Computed properties of Ag2ReCl6 (Fm-3m)

This crystal was derived from K2ReCl6 (Fm-3m) by replacing K by Ag.

r2SCAN: meta-GGA DFT (VASP), gave the structure
G0W0@r2SCAN: many-body GW (VASP), at the r2SCAN geometry
PBEsol: plane-wave DFT (VASP), relaxed for itself

Computing times, on virtual CPUs of a shared AMD EPYC server
Method | k-points | One run
r2SCAN (VASP) | 5×5×5 | not given
PBEsol (VASP) | 5×5×5 | not given
MVS (VASP) | 5×5×5 | not given
SCAN (GPAW) | 5×5×5 | 7.8 min on 8 CPUs
HSE12 (VASP) | 3×3×3 | not given
G0W0@r2SCAN (VASP) | 2×2×2 | not given
evGW@r2SCAN (VASP) | 2×2×2 | not given
One run is the wall time to compute the 9-atom cell from scratch, at fixed geometry with those k-points, plus any analysis of its bands, orbitals and charges, which differs between methods.

A machine-learned potential finds that this structure, once disturbed, distorts and gains at least 161 meV per atom. The G0W0@r2SCAN gap is rough, as its basis and k-mesh aren't fully converged. Spin-orbit coupling is left out of the properties listed below, though the crystal holds Re. The spins were started parallel, and another order may lie lower.

Property | Method and value
Band gap (eV) | r2SCAN gives 1.03, G0W0@r2SCAN gives 1.96, PBEsol gives 0.00
Formation energy (eV/atom) | r2SCAN gives −0.585, PBEsol gives −0.331
Spin moment per atom (μB) | r2SCAN gives 0.33, PBEsol gives 0.33
Volume per atom (Å³) | r2SCAN gives 23.45, PBEsol gives 22.48

In r2SCAN the valence edge is mainly Re d and Cl p; the conduction edge is mainly Ag s. evGW@r2SCAN tends to overestimate gaps. The self-consistent evGW@r2SCAN in the program VASP gives a band gap of 2.45 eV. The hybrid HSE12 in the program VASP disagrees on the band gap, giving 2.60 eV.

At 0 K, PBEsol in the program GPAW finds it unstable, with imaginary vibration at the zone centre (down to 134i cm⁻¹).

data_Ag2ReCl6
_symmetry_space_group_name_H-M 'Fm-3m'
_symmetry_Int_Tables_number 225
_cell_length_a 9.451
_cell_length_b 9.451
_cell_length_c 9.451
_cell_angle_alpha 90
_cell_angle_beta 90
_cell_angle_gamma 90
loop_
_atom_site_label
_atom_site_fract_x
_atom_site_fract_y
_atom_site_fract_z
Cl1 0 0 0.2479
Ag1 0.25 0.25 0.25
Re1 0 0 0